Relaxed structures: InGeO3

In InGeO3, every O atom was replaced by S or Te. Each began in the structure of InGeO3, and the atoms and the lattice relaxed within its symmetry.

InGeO3 (P-31m), relaxed in r2SCAN+D3(BJ) (our DFT code):
{"group": "P-31m", "cell": {"a": 5.305, "c": 5.934}, "sites": [["Ge", "2e", 0, 0, 0.2971], ["In", "2c", "1/3", "2/3", 0], ["O", "6k", 0, 0.3175, 0.1982]]}

InGeO3 (P-31m), relaxed in rVV10 (VASP):
{"group": "P-31m", "cell": {"a": 5.418, "c": 6.013}, "sites": [["Ge", "2e", 0, 0, 0.2963], ["In", "2c", "1/3", "2/3", 0], ["O", "6k", 0, 0.3198, 0.2001]]}

InGeO3 (P-31m), relaxed in LDA (GPAW):
{"group": "P-31m", "cell": {"a": 5.283, "c": 5.893}, "sites": [["Ge", "2e", 0, 0, 0.296], ["In", "2c", "1/3", "2/3", 0], ["O", "6k", 0, 0.3208, 0.1974]]}

InGeO3 (P-31m), relaxed in r2SCAN+rVV10 (VASP):
{"group": "P-31m", "cell": {"a": 5.327, "c": 5.947}, "sites": [["Ge", "2e", 0, 0, 0.2973], ["In", "2c", "1/3", "2/3", 0], ["O", "6k", 0, 0.3192, 0.198]]}

InGeS3 (P-31m), relaxed in r2SCAN+D3(BJ) (our DFT code):
{"group": "P-31m", "cell": {"a": 6.345, "c": 6.527}, "sites": [["Ge", "2e", 0, 0, 0.3119], ["In", "2c", "1/3", "2/3", 0], ["S", "6k", 0, 0.3455, 0.2434]]}

InGeS3 (P-31m), relaxed in rVV10 (VASP):
{"group": "P-31m", "cell": {"a": 6.455, "c": 6.636}, "sites": [["Ge", "2e", 0, 0, 0.311], ["In", "2c", "1/3", "2/3", 0], ["S", "6k", 0, 0.3478, 0.2461]]}

InGeS3 (P-31m), relaxed in LDA (GPAW):
{"group": "P-31m", "cell": {"a": 6.277, "c": 6.472}, "sites": [["Ge", "2e", 0, 0, 0.3114], ["In", "2c", "1/3", "2/3", 0], ["S", "6k", 0, 0.35, 0.2458]]}

InGeS3 (P-31m), relaxed in r2SCAN+rVV10 (VASP):
{"group": "P-31m", "cell": {"a": 6.354, "c": 6.537}, "sites": [["Ge", "2e", 0, 0, 0.3119], ["In", "2c", "1/3", "2/3", 0], ["S", "6k", 0, 0.346, 0.2435]]}

InGeTe3 (P-31m), unstable to distortion according to a learned potential, relaxed in r2SCAN+D3(BJ) (our DFT code):
{"group": "P-31m", "cell": {"a": 7.211, "c": 7.138}, "sites": [["Ge", "2e", 0, 0, 0.3237], ["In", "2c", "1/3", "2/3", 0], ["Te", "6k", 0, 0.355, 0.2593]]}

InGeTe3 (P-31m), unstable to distortion according to a learned potential, relaxed in rVV10 (VASP):
{"group": "P-31m", "cell": {"a": 7.363, "c": 7.253}, "sites": [["Ge", "2e", 0, 0, 0.3224], ["In", "2c", "1/3", "2/3", 0], ["Te", "6k", 0, 0.3581, 0.2637]]}
